Relaxed structures: Sr2MoO4

A uniaxial stress strained Sr2MoO4 along [110]. Positive strain is tensile. Indices refer to the conventional cell of the ordered crystal (I4/mmm). The atoms and the rest of the lattice relaxed, so that the only stress is the imposed one.

Sr2MoO4 (I4/mmm), -2.4% uniaxial strain along [110], relaxed in PBEsol (Quantum ESPRESSO):
{"group": "Fmmm", "cell": {"a": 5.349, "b": 5.551, "c": 12.854}, "sites": [["Mo", "4a", 0, 0, 0], ["O", "8e", 0.25, 0.25, 0], ["O", "8i", 0, 0, 0.1636], ["Sr", "8i", 0, 0, 0.3507]]}

Sr2MoO4 (I4/mmm), -1.2% uniaxial strain along [110], relaxed in PBEsol (Quantum ESPRESSO):
{"group": "Fmmm", "cell": {"a": 5.415, "b": 5.515, "c": 12.828}, "sites": [["Mo", "4a", 0, 0, 0], ["O", "8e", 0.25, 0.25, 0], ["O", "8i", 0, 0, 0.1637], ["Sr", "8i", 0, 0, 0.3509]]}

Sr2MoO4 (I4/mmm), +1.2% uniaxial strain along [110], relaxed in PBEsol (Quantum ESPRESSO):
{"group": "Fmmm", "cell": {"a": 5.448, "b": 5.546, "c": 12.778}, "sites": [["Mo", "4a", 0, 0, 0], ["O", "8e", 0.25, 0.25, 0], ["O", "8i", 0, 0, 0.1637], ["Sr", "8i", 0, 0, 0.3513]]}

Sr2MoO4 (I4/mmm), +2.4% uniaxial strain along [110], relaxed in PBEsol (Quantum ESPRESSO):
{"group": "Fmmm", "cell": {"a": 5.417, "b": 5.612, "c": 12.753}, "sites": [["Mo", "4a", 0, 0, 0], ["O", "8e", 0.25, 0.25, 0], ["O", "8i", 0, 0, 0.1638], ["Sr", "8i", 0, 0, 0.3516]]}

Sr2MoO4 (I4/mmm), +2.4% uniaxial strain along [110], other dimensions held, relaxed in PBEsol (Quantum ESPRESSO):
{"group": "Fmmm", "cell": {"a": 5.48, "b": 5.612, "c": 12.803}, "sites": [["Mo", "4a", 0, 0, 0], ["O", "8e", 0.25, 0.25, 0], ["O", "8i", 0, 0, 0.1634], ["Sr", "8i", 0, 0, 0.3517]]}
